Crystal record: Dy2CrGe2 (C2/m)

The starting structure is that of Ho2OsGe2 (C2/m), with Ho replaced by Dy, and Os replaced by Cr.

Method
VASP relaxed the atoms and the lattice in PBE, with PBE PAW potentials (Cr_pv, Ge_d, Dy_3), a 520 eV cutoff, Gaussian smearing of 0.1 eV and 7×7×3 k-points along the computed cell's own vectors. The spins are collinear and spin–orbit coupling is left out, so no moment has an orbital part. An atom's moment is the part within a sphere round it, so the atoms' moments needn't add up to the cell's. In a test, such moments on V to Ni lay typically 0.2 to 0.4 μB from measured ordered moments. In a test, a search of spin orders like the one below ended with antiparallel spins for three in four known antiferromagnets, and with parallel ones for seven in eight ferromagnets.

Computing times, on virtual CPUs of a shared server
Method | k-points | Work | Runs | Total CPU time
PBE (VASP) | 7×7×3 | 1 cell of 10 atoms, relaxed | 9 | 8.6 h
A total includes any relaxation, mostly from another method's geometry, and further runs for band edges, spin states, other properties or references, whose cells and meshes can differ.

The 4f electrons of Dy are frozen in the core, as in Dy³⁺, so no computed moment includes theirs. By Hund's rules the free ion has 10 μB, from spin and orbit together, and a crystal's field can lower that. The PBE formation energy is against the pure elements, each relaxed by the same method, and has no fitted corrections. In a test on known compounds, such values lay typically 0.05 eV per atom from measured enthalpies, and over 0.18 in one case of ten. It doesn't show whether the crystal is stable against other compounds.

Structure
The crystal is monoclinic (C2/m). Its 10-atom cell in POSCAR format:
Dy2CrGe2
1.0
5.5076 -2.1192 0.0165
5.5076 2.1192 0.0165
-4.8396 0 9.0077
Cr Ge Dy
2 4 4
Direct
0.277 0.277 0.6302
0.723 0.723 0.3698
0.5126 0.5126 0.8788
0.6409 0.6409 0.5689
0.4874 0.4874 0.1212
0.3591 0.3591 0.4311
0.1866 0.1866 0.1065
0.9971 0.9971 0.3254
0.8134 0.8134 0.8935
0.0029 0.0029 0.6746

Spin moments in μB, without the 4f electrons of Dy, in the same order of atoms:
PBE: 2.86 −2.86 −0.04 −0.02 0.04 0.02 0.07 0.01 −0.07 −0.01

Results
Property | Method and value
Net spin moment of the 10-atom cell, without the 4f electrons of Dy | PBE gives 0.00 μB
Formation energy | PBE gives −0.595 eV/atom
Volume | PBE gives 21.06 Å³ per atom

In PBE the state given has antiparallel spins that cancel, and no gap or one of under 0.1 eV. Its spins started with sizes of 3 μB on Cr. The crystal was first relaxed from a start with parallel spins, and two other patterns of signs were then tried at that geometry. The lower lay 36 meV per atom of Cr below the first state, so it was relaxed in its turn and is the one given. The first had parallel spins, with a net moment of 4.74 μB for this cell. An order that wasn't tried may lie lower. The relaxation kept the symmetry of the atoms and their starting spins. Any distortions of under 0.02 Å were then averaged out.